LaCuPt4 (Cmmm)

LaCuPt4 was built from LaCu5 (P6/mmm) by replacing 80% of the Cu by Pt in an ordered pattern.

r2SCAN: meta-GGA DFT (VASP), gave the structure
PBEsol: plane-wave DFT (VASP), relaxed for itself
PET-OMat-S: machine-learned potential, relaxed for itself

Computing times, on virtual CPUs of a shared server
Method | k-points | One run
r2SCAN (VASP) | 8×8×9 | not given
r2SCAN (GPAW) | 8×8×9 | 4.6 min on 8 CPUs
PBEsol (VASP) | 8×8×9 | not given
PET-OMat-S | n/a | under 1 s on 1 CPU
One run is the wall time to compute the 6-atom cell from scratch, at fixed geometry with those k-points, plus any analysis of its bands, orbitals and charges, which differs between methods.

The density of states is a broadened average over interpolated bands, and can be 20% or more from the value at the Fermi level itself.

data_LaCuPt4
_symmetry_space_group_name_H-M 'Cmmm'
_symmetry_Int_Tables_number 65
_cell_length_a 5.481
_cell_length_b 8.978
_cell_length_c 4.397
_cell_angle_alpha 90
_cell_angle_beta 90
_cell_angle_gamma 90
loop_
_atom_site_label
_atom_site_fract_x
_atom_site_fract_y
_atom_site_fract_z
Pt1 0.25 0.25 0.5
Pt2 0 0.3368 0
Cu1 0 0.5 0.5
La1 0 0 0

At 0 K, PET-OMat-S finds no imaginary vibration in a supercell of 48 atoms. Its r2SCAN energy of mixing from LaCu5 and LaPt5 in the P6/mmm structure is −88 meV/atom.

Method | Formation energy (eV/atom) | Volume per atom (Å³) | Bulk modulus (GPa) | Density of states within 0.4 eV of E_F (states/eV per atom)
r2SCAN | −0.788 | 18.03 | n/a | 0.56
PBEsol | −0.684 | 17.60 | n/a | 0.62
PET-OMat-S | −0.727 | 18.33 | 155 | n/a

It has no band gap in r2SCAN, and the states at the Fermi level are mainly Pt d.